La2Au4ZnGaIn2 (C222)

This crystal was derived from BaAu2ZnIn (I-4m2) by replacing 50% of the Zn by Ga in an ordered pattern, then replacing Ba by La.

The DFT code relaxed the cell in PBEsol, with the DFT code's soft PAW datasets, plane waves to 420 eV, Gaussian smearing of 0.1 eV. A copy was also relaxed with the hybrid HSE06, the machine-learned potential MACE-MPA-0 and r2SCAN.

Computing times, on virtual CPUs of a shared AMD EPYC server
Method | k-points | One run
PBEsol | 6×5×6 | 71 s on 1 CPU
r2SCAN | 6×5×6 | 74 s on 1 CPU
HSE06 | 6×5×6 | 70 s on 8 CPUs
HISS | 6×5×6 | 84 s on 8 CPUs
MACE-MPA-0 | n/a | under 1 s on 1 CPU
One run is the wall time to compute the 10-atom cell from scratch, at fixed geometry with those k-points, plus any analysis of its bands, orbitals and charges, which differs between methods.

HSE06 tends to make a metal's bands too wide and its moments too large, so a GGA is often nearer to measurement. The density of states is a broadened average over interpolated bands, and can be 20% or more from the value at the Fermi level itself.

The crystal is orthorhombic, C222 (No. 21), with a = 5.976 Å, b = 12.350 Å, c = 5.952 Å. Its sites are Ga 2c (0, 1/2, 1/2); Zn 2a (0, 0, 0); In 2d (0, 0, 1/2), 2b (0, 1/2, 0); La 4k (1/4, 3/4, 0.248); Au 8l (0.250, 0.1409, 0.250).

Formation energy (eV/atom): PBEsol gives −0.592, HSE06 gives −0.642, MACE-MPA-0 gives −0.599, r2SCAN gives −0.665
Volume per atom (Å³): PBEsol gives 21.96, HSE06 gives 22.73, MACE-MPA-0 gives 22.97, r2SCAN gives 22.60
Bulk modulus (GPa): MACE-MPA-0 gives 76, r2SCAN gives 91
Density of states at E_F (states/eV per atom): PBEsol gives 0.57, HSE06 gives 0.49, r2SCAN gives 0.58
Shear modulus (GPa): MACE-MPA-0 gives 14, r2SCAN gives 16
Debye temperature from elasticity (K): MACE-MPA-0 gives 137, r2SCAN gives 145
Highest phonon at Γ (cm⁻¹): PBEsol gives 183, MACE-MPA-0 gives 161, r2SCAN gives 178

It has no band gap in PBEsol. It has none in HSE06 or HISS either.

At 0 K, PBEsol finds almost no stiffness against one strain, though r2SCAN finds no imaginary vibration at the zone centre.